TiMo2RuCN (Pmm2)

TiMo2RuCN was derived from TiMo2RuN2 (Imm2; itself made from Ti2N by substitution) by making a 2 + 2 superlattice of N and C (001) planes (on the ordered crystal's own axes).

VASP relaxed the cell in r2SCAN, with PBE PAW potentials (C, N, Ti_sv, Mo_sv, Ru_pv), a 520 eV cutoff, Gaussian smearing of 0.1 eV. A copy was also relaxed with the machine-learned potential PET-OMAD-S.

Computing times, on virtual CPUs of a shared server
Method | k-points | One run
r2SCAN (VASP) | 8×8×4 | 2.9 min on 8 CPUs
PET-OMAD-S | n/a | under 1 s on 1 CPU
One run is the wall time to compute the 12-atom cell from scratch, at fixed geometry with those k-points, plus any analysis of its bands, orbitals and charges, which differs between methods.

The density of states is a broadened average over interpolated bands, and can be 20% or more from the value at the Fermi level itself. The formation energy's elemental references include diamond-cubic C. The k-mesh alone can make changes of about 3% in the density of states, so its trend here is hardly resolved.

Property | Method and value
Formation energy (eV/atom) | r2SCAN gives −0.386, PET-OMAD-S gives −0.387
Volume per atom (Å³) | r2SCAN gives 11.89, PET-OMAD-S gives 11.70
Bulk modulus (GPa) | PET-OMAD-S gives 245
Density of states within 0.4 eV of E_F (states/eV per atom) | r2SCAN gives 0.53

It has no band gap in r2SCAN, and the states at the Fermi level are mainly Mo d and Ru d.

At 0 K, PET-OMAD-S finds no imaginary vibration in a supercell of 48 atoms.

The crystal is orthorhombic (Pmm2). Its primitive cell in fractional coordinates:
a, b, c = 4.233, 4.245, 7.941 Å; α, β, γ = 90°, 90°, 90°
C 0 0.5 0.2473
C 0.5 0.5 0.5059
N 0.5 0 0.7559
N 0 0 0.9955
Ti 0.5 0.5 0.2449
Ti 0 0 0.7388
Mo 0 0 0.2571
Mo 0.5 0.5 0.7616
Mo 0.5 0 0.4858
Mo 0 0.5 0.9839
Ru 0.5 0 0.0186
Ru 0 0.5 0.5048